Tetragonal La2CoZrO6 from first principles

This crystal was derived from La2CoTiO6 (P4/mmm; itself made from LaTiO3 by substitution) by replacing Ti by Zr.

How was it computed?
Structure relaxed by PBEsol in the program Quantum ESPRESSO. Also run on that structure: PW91+U (VASP; U = 4.2 eV on Ti d, U = 5 eV on Co d).

Computing times, on virtual CPUs of a shared server
Method | k-points | One run
PBEsol (Quantum ESPRESSO) | 9×9×4 | 9.9 min on 8 CPUs
PW91+U (VASP) | 9×9×4 | not given
TPSS (VASP) | 9×9×4 | not given
One run is the wall time to compute the 10-atom cell from scratch, at fixed geometry with those k-points, plus any analysis of its bands, orbitals and charges, which differs between methods.

A machine-learned potential finds that this structure, once disturbed, distorts and gains at least 168 meV per atom. The density of states is a broadened average over interpolated bands, and can be 20% or more from the value at the Fermi level itself. PBEsol often misses the gap of magnetic compounds like this one. The spins were started parallel, and another order may lie lower.

What does the calculation predict?
Property | Method and value
Formation energy (eV/atom) | PBEsol gives −2.853
Spin moment per atom (μB) | PBEsol gives 0.03, PW91+U gives 0.30
Volume per atom (Å³) | PBEsol gives 12.54
Density of states at E_F (states/eV per atom) | PBEsol gives 0.18, PW91+U gives 0.25

It has no band gap in PBEsol, and the states at the Fermi level are mainly Co d. In VASP, PBEsol converged to another spin state. The machine-learned potential MACE-MPA-0 disagrees on the volume per atom, giving 13.46 Å³.

What is known of its stability?
At 0 K, the machine-learned potential MACE-MPA-0 finds it unstable, with imaginary vibration at the zone centre (down to 160i cm⁻¹).

Where are the atoms?
The crystal is tetragonal (P4/mmm). Its primitive cell in JSON:
{"lattice_angstrom": [[3.9967, 0.0, 0.0], [0.0, 3.9967, 0.0], [0.0, 0.0, 7.8525]], "species": ["O", "O", "O", "O", "O", "O", "Zr", "Co", "La", "La"], "fractional": [[0.5, 0.5, 0.7384], [0.0, 0.5, 0.0], [0.5, 0.0, 0.0], [0.5, 0.5, 0.2616], [0.0, 0.5, 0.5], [0.5, 0.0, 0.5], [0.5, 0.5, 0.0], [0.5, 0.5, 0.5], [0.0, 0.0, 0.7138], [0.0, 0.0, 0.2862]]}